Relaxed structures: Cu2CdSnSe4

One point defect at a time was put into Cu2CdSnSe4: Se-on-Cu antisite; Sn interstitial. The perfect cell has 32 atoms. Its lattice was held, and the atoms relaxed.

Cu2CdSnSe4 (I-42m), relaxed in PBEsol (Quantum ESPRESSO):
{"group": "I-42m", "cell": {"a": 5.8, "c": 11.382}, "sites": [["Cd", "2a", 0, 0, 0], ["Cu", "4d", 0, 0.5, 0.25], ["Se", "8i", 0.2459, 0.2459, 0.3577], ["Sn", "2b", 0, 0, 0.5]]}

A neutral Se-on-Cu antisite in Cu2CdSnSe4 (I-42m), 32-atom cell, relaxed in PBEsol (Quantum ESPRESSO):
32
Lattice="5.8 5.8 0 -5.8 5.8 0 0 5.8 11.3819" pbc="T T T"
Sn 2.787 8.646 0.005
Cd -0.06 5.678 0.106
Sn -2.902 8.461 0.121
Se -0.449 8.171 1.209
Se -2.422 6.276 1.588
Se 4.284 7.278 1.639
Se 1.534 10.308 1.623
Se 1.462 4.199 1.681
Cu 2.893 5.742 2.802
Cu -0.011 2.82 3.022
Cu 0.226 8.881 3.315
Se -1.451 4.369 4.091
Se -4.424 7.009 4.062
Se 1.525 7.148 4.202
Se -1.507 10.171 4.199
Cd -3.047 8.566 5.641
Sn -0.03 5.723 5.716
Cd 2.933 8.762 5.764
Sn -0.11 11.658 5.78
Se -1.49 7.179 7.276
Se -4.41 10.082 7.329
Se 1.309 10.142 7.323
Se -1.535 13.017 7.439
Cu -0.104 8.651 8.531
Cu 2.841 11.552 8.478
Cu -3.012 11.539 8.603
Cu -0.05 14.485 8.62
Se 4.163 10.056 9.747
Se 1.424 12.979 9.732
Se 1.345 7.237 9.751
Se -1.546 10.067 9.775
Cd 5.636 11.539 11.32

A neutral Sn interstitial in Cu2CdSnSe4 (I-42m), 32-atom cell, relaxed in PBEsol (Quantum ESPRESSO):
33
Lattice="5.8 5.8 0 -5.8 5.8 0 0 5.8 11.3819" pbc="T T T"
Sn -2.9 2.973 -0.001
Sn -2.901 8.665 0
Cd -0.007 5.882 0.118
Se 4.369 7.311 1.528
Se 1.424 10.236 1.52
Se 1.528 4.357 1.576
Se -1.509 7.334 1.676
Cu -0.101 8.919 2.722
Cu -0.049 2.964 2.801
Cu -2.999 5.874 2.787
Cu 2.897 5.995 2.829
Se -1.634 4.362 3.945
Se 1.24 7.384 3.936
Se -4.404 7.27 4.08
Se -1.482 10.252 4.086
Sn 1.1 4.811 4.566
Cd 2.775 8.528 5.592
Sn 0 11.614 5.691
Cd -2.775 8.529 5.789
Sn -1.101 4.811 6.818
Se 1.482 10.252 7.296
Se -1.396 13.069 7.302
Se -1.241 7.384 7.447
Se -4.166 10.162 7.438
Cu -2.799 11.672 8.596
Cu 2.901 11.795 8.553
Cu 0.049 14.564 8.581
Cu 0.103 8.917 8.659
Se 1.509 7.332 9.705
Se 4.272 10.157 9.806
Se -1.422 10.234 9.861
Se 1.43 13.11 9.854
Cd 0.006 5.882 11.265
